Monoclinic PbMgAsO4Cl from first principles

PbMgAsO4Cl was derived from CaMgAsO4F (Cc) by replacing Ca by Pb, then replacing F by Cl.

We optimised the atoms and lattice with plane-wave HSE06 in VASP, keeping the symmetry. For comparison we relaxed it with r2SCAN (VASP) and the machine-learned potential SevenNet-l3i5.

Computing times, on virtual CPUs of a shared Intel Xeon server
Method | k-points | One run
HSE06 (VASP) | 3×3×2 | 7.5 min on 16 CPUs
r2SCAN (VASP) | 5×5×4 | 4.9 min on 8 CPUs
SCAN+rVV10 (VASP) | 5×5×4 | 10 min on 6 CPUs
mBJ (VASP) | 5×5×4 | 7.9 min on 2 CPUs
HSE03 (VASP) | 3×3×2 | 4.7 min on 16 CPUs
HSE06+BSE (VASP) | 5×5×4 | 53 min on 16 CPUs
SevenNet-l3i5 | n/a | under 1 s on 1 CPU
One run is the wall time to compute the 16-atom cell from scratch, at fixed geometry with those k-points, plus any analysis of its bands, orbitals and charges, which differs between methods. Semilocal runs correct the energies, forces and stresses of HSE06 (VASP) for a coarse k-mesh, and a single run's time leaves them out. The time of a method with +BSE in its name includes its semilocal bands and screening, but not the run whose gap it borrows.

A machine-learned potential finds that this structure, once disturbed, distorts and gains at least 72 meV per atom. Spin-orbit coupling is left out of the properties listed below, though the crystal holds Pb. The HSE06 k-mesh is coarse, which can put its gap about 0.05 eV off.

{"space_group": "C2/c (No. 15)", "abc_angstrom": [7.093, 9.604, 8.166], "angles": [90, 112.21, 90], "sites": [["O", "8f", 0.2109, 0.4348, 0.3485], ["O", "8f", 0.0255, 0.6503, 0.0983], ["Cl", "4e", 0, 0.154, 0.25], ["Mg", "4d", 0.25, 0.75, 0], ["Pb", "4e", 0, 0.1352, 0.75], ["As", "4e", 0, 0.5349, 0.25]]}

Property | Method and value
Band gap (eV) | HSE06 gives 4.35, r2SCAN gives 3.54
Formation energy (eV/atom) | HSE06 gives −1.579, r2SCAN gives −1.716, SevenNet-l3i5 gives −1.522
Volume per atom (Å³) | HSE06 gives 16.09, r2SCAN gives 15.87, SevenNet-l3i5 gives 16.44
Harmonic-mean electron mass (m_e) | HSE06 gives 1.903, r2SCAN gives 1.841
Harmonic-mean hole mass (m_e) | HSE06 gives 2.34

Excitons were added by the Bethe-Salpeter equation (HSE06+BSE, in VASP), on PBEsol bands moved rigidly to the gap of HSE06. In tests, such excitons' binding energies lay up to 35% above those of published calculations. The ions are held still. In a polar crystal their screening weakens the real binding, at times severalfold if it is well under 1 eV. The equation's k-mesh and limited bands can put its refractive index 5% off, or 10% near the absorption edge. HSE06's gap is often 1 to 3 eV too narrow in a wide-gap crystal, and about 1 eV in a thin film, which puts the excitons too low by as much, and an index up to 15% too high. In HSE06+BSE, the lowest direct exciton's binding energy is 0.77 eV, the lowest bright exciton's energy is 3.63 eV and the mean refractive index at 589 nm is 2.14. The binding energy counts from the smallest direct gap, and that exciton is bright.

At 0 K, SevenNet-l3i5 finds it unstable, with imaginary vibration at the zone centre (down to 56i cm⁻¹).